Computed properties of Al5N2As3 (Cm)

Al5N2As3 was modelled from Al5P2As3 (Cm; itself made from AlAs by substitution) by replacing P by N.

How was it computed?
Our DFT code relaxed the cell in r2SCAN, with our DFT code's soft PAW datasets, plane waves to 500 eV, Gaussian smearing of 0.1 eV. A copy was also relaxed with PBEsol (our DFT code) and the machine-learned potential PET-OMAD-S.

Computing times, on virtual CPUs of a shared Intel Xeon server
Method | k-points | One run
r2SCAN (our DFT code) | 8×8×8 | 3.6 min on 2 CPUs
r2SCAN (VASP) | 8×8×8 | not given
PBEsol (our DFT code) | 8×8×8 | 4.4 min on 1 CPU
r2SCAN+D3(BJ)+SOC (our DFT code) | 8×8×8 | 6.2 min on 4 CPUs
HSE06 (our DFT code) | 8×8×8 | 5.4 min on 8 CPUs
PET-OMAD-S | n/a | under 1 s on 1 CPU
One run is the wall time to compute the 10-atom cell from scratch, at fixed geometry with those k-points, plus any analysis of its bands, orbitals and charges, which differs between methods.

The density of states is a broadened average over interpolated bands, and can be 20% or more from the value at the Fermi level itself.

Where are the atoms?
The crystal is monoclinic, Cm (No. 8), with a = 12.195 Å, b = 3.626 Å, c = 8.887 Å, β = 121.2°. Its sites are Al 2a (0.9927, 0, 0.939), 2a (0.5686, 0, 0.385), 2a (0.1719, 0, 0.800), 2a (0.8324, 0, 0.263), 2a (0.4219, 0, 0.602); N 2a (0.4099, 0, 0.379), 2a (0.9932, 0, 0.723); As 2a (0.6017, 0, 0.137), 2a (0.2027, 0, 0.553), 2a (0.8050, 0, 0.971).

What does the calculation predict?
Property | r2SCAN | PBEsol | PET-OMAD-S
Formation energy (eV/atom) | −0.755 | −0.615 | −0.625
Volume per atom (Å³) | 16.81 | 16.71 | 16.77
Bulk modulus (GPa) | n/a | n/a | 98
Density of states at E_F (states/eV per atom) | 0.02 | 0.06 | n/a

It has no band gap in r2SCAN, and the states at the Fermi level are mainly As p.

What is known of its stability?
At 0 K, PET-OMAD-S finds no imaginary vibration in a supercell of 40 atoms.